Relaxed structures: MgScIrNi

In MgScIrNi, one Ir atom in 8 was replaced by Fe, Pt or Au. All runs used one cell of 32 atoms, in which the atoms and the lattice relaxed.

MgScIrNi (F-43m), relaxed in PBEsol:
{"group": "F-43m", "cell": {"a": 6.211}, "sites": [["Ir", "4c", 0.25, 0.25, 0.25], ["Mg", "4b", 0, 0, 0.5], ["Ni", "4d", 0.25, 0.25, 0.75], ["Sc", "4a", 0, 0, 0]]}

MgScIrNi (F-43m), relaxed in r2SCAN+rVV10:
{"group": "F-43m", "cell": {"a": 6.223}, "sites": [["Ir", "4c", 0.25, 0.25, 0.25], ["Mg", "4b", 0, 0, 0.5], ["Ni", "4d", 0.25, 0.25, 0.75], ["Sc", "4a", 0, 0, 0]]}

Fe substituting for Ir in MgScIrNi (F-43m), 1 in 8, relaxed in r2SCAN:
{"group": "F-43m", "cell": {"a": 12.458}, "sites": [["Fe", "4a", 0, 0, 0], ["Ir", "4b", 0, 0, 0.5], ["Ir", "24g", 0, 0.25, 0.75], ["Mg", "16e", 0.1238, 0.1238, 0.8762], ["Mg", "16e", 0.1251, 0.1251, 0.3749], ["Ni", "4c", 0.25, 0.25, 0.25], ["Ni", "4d", 0.25, 0.25, 0.75], ["Ni", "24f", 0, 0, 0.2498], ["Sc", "16e", 0.1231, 0.1231, 0.1231], ["Sc", "16e", 0.1252, 0.1252, 0.6252]]}

Fe substituting for Ir in MgScIrNi (F-43m), 1 in 8, relaxed in PBEsol:
{"group": "F-43m", "cell": {"a": 12.392}, "sites": [["Fe", "4a", 0, 0, 0], ["Ir", "4b", 0, 0, 0.5], ["Ir", "24g", 0, 0.25, 0.25], ["Mg", "16e", 0.1238, 0.1238, 0.8762], ["Mg", "16e", 0.1253, 0.1253, 0.3747], ["Ni", "4c", 0.25, 0.25, 0.25], ["Ni", "4d", 0.25, 0.25, 0.75], ["Ni", "24f", 0, 0, 0.2502], ["Sc", "16e", 0.1229, 0.1229, 0.1229], ["Sc", "16e", 0.1252, 0.1252, 0.6252]]}

Fe substituting for Ir in MgScIrNi (F-43m), 1 in 8, relaxed in r2SCAN+rVV10:
{"group": "F-43m", "cell": {"a": 12.417}, "sites": [["Fe", "4a", 0, 0, 0], ["Ir", "4b", 0, 0, 0.5], ["Ir", "24g", 0, 0.25, 0.25], ["Mg", "16e", 0.1238, 0.1238, 0.8762], ["Mg", "16e", 0.1252, 0.1252, 0.3748], ["Ni", "4c", 0.25, 0.25, 0.25], ["Ni", "4d", 0.25, 0.25, 0.75], ["Ni", "24f", 0, 0, 0.2499], ["Sc", "16e", 0.1231, 0.1231, 0.1231], ["Sc", "16e", 0.1252, 0.1252, 0.6252]]}

Pt substituting for Ir in MgScIrNi (F-43m), 1 in 8, relaxed in r2SCAN:
{"group": "F-43m", "cell": {"a": 12.504}, "sites": [["Ir", "4b", 0, 0, 0.5], ["Ir", "24g", 0.0001, 0.25, 0.25], ["Mg", "16e", 0.1248, 0.1248, 0.3752], ["Mg", "16e", 0.1256, 0.1256, 0.8744], ["Ni", "4c", 0.25, 0.25, 0.25], ["Ni", "4d", 0.25, 0.25, 0.75], ["Ni", "24f", 0, 0, 0.2508], ["Pt", "4a", 0, 0, 0], ["Sc", "16e", 0.1248, 0.1248, 0.6248], ["Sc", "16e", 0.1262, 0.1262, 0.1262]]}

Pt substituting for Ir in MgScIrNi (F-43m), 1 in 8, relaxed in PBEsol:
{"group": "F-43m", "cell": {"a": 12.44}, "sites": [["Ir", "4b", 0, 0, 0.5], ["Ir", "24g", 0.0001, 0.25, 0.25], ["Mg", "16e", 0.1248, 0.1248, 0.3752], ["Mg", "16e", 0.1255, 0.1255, 0.8745], ["Ni", "4c", 0.25, 0.25, 0.25], ["Ni", "4d", 0.25, 0.25, 0.75], ["Ni", "24f", 0, 0, 0.2508], ["Pt", "4a", 0, 0, 0], ["Sc", "16e", 0.1249, 0.1249, 0.6249], ["Sc", "16e", 0.1262, 0.1262, 0.1262]]}

Pt substituting for Ir in MgScIrNi (F-43m), 1 in 8, relaxed in r2SCAN+rVV10:
{"group": "F-43m", "cell": {"a": 12.462}, "sites": [["Ir", "4b", 0, 0, 0.5], ["Ir", "24g", 0.0001, 0.25, 0.25], ["Mg", "16e", 0.1248, 0.1248, 0.3752], ["Mg", "16e", 0.1256, 0.1256, 0.8744], ["Ni", "4c", 0.25, 0.25, 0.25], ["Ni", "4d", 0.25, 0.25, 0.75], ["Ni", "24f", 0, 0, 0.2507], ["Pt", "4a", 0, 0, 0], ["Sc", "16e", 0.1248, 0.1248, 0.6248], ["Sc", "16e", 0.1261, 0.1261, 0.1261]]}

Au substituting for Ir in MgScIrNi (F-43m), 1 in 8, relaxed in r2SCAN:
{"group": "F-43m", "cell": {"a": 12.534}, "sites": [["Au", "4a", 0, 0, 0], ["Ir", "4b", 0, 0, 0.5], ["Ir", "24g", 0.0002, 0.25, 0.25], ["Mg", "16e", 0.1245, 0.1245, 0.3755], ["Mg", "16e", 0.1269, 0.1269, 0.8731], ["Ni", "4c", 0.25, 0.25, 0.25], ["Ni", "4d", 0.25, 0.25, 0.75], ["Ni", "24f", 0, 0, 0.2515], ["Sc", "16e", 0.1247, 0.1247, 0.6247], ["Sc", "16e", 0.1281, 0.1281, 0.1281]]}

Au substituting for Ir in MgScIrNi (F-43m), 1 in 8, relaxed in PBEsol:
{"group": "F-43m", "cell": {"a": 12.47}, "sites": [["Au", "4a", 0, 0, 0], ["Ir", "4b", 0, 0, 0.5], ["Ir", "24g", 0.0002, 0.25, 0.25], ["Mg", "16e", 0.1245, 0.1245, 0.3755], ["Mg", "16e", 0.1267, 0.1267, 0.8733], ["Ni", "4c", 0.25, 0.25, 0.25], ["Ni", "4d", 0.25, 0.25, 0.75], ["Ni", "24f", 0, 0, 0.2515], ["Sc", "16e", 0.1248, 0.1248, 0.6248], ["Sc", "16e", 0.1282, 0.1282, 0.1282]]}

Au substituting for Ir in MgScIrNi (F-43m), 1 in 8, relaxed in r2SCAN+rVV10:
{"group": "F-43m", "cell": {"a": 12.492}, "sites": [["Au", "4a", 0, 0, 0], ["Ir", "4b", 0, 0, 0.5], ["Ir", "24g", 0.0001, 0.25, 0.25], ["Mg", "16e", 0.1245, 0.1245, 0.3755], ["Mg", "16e", 0.1268, 0.1268, 0.8732], ["Ni", "4c", 0.25, 0.25, 0.25], ["Ni", "4d", 0.25, 0.25, 0.75], ["Ni", "24f", 0, 0, 0.2514], ["Sc", "16e", 0.1247, 0.1247, 0.6247], ["Sc", "16e", 0.128, 0.128, 0.128]]}
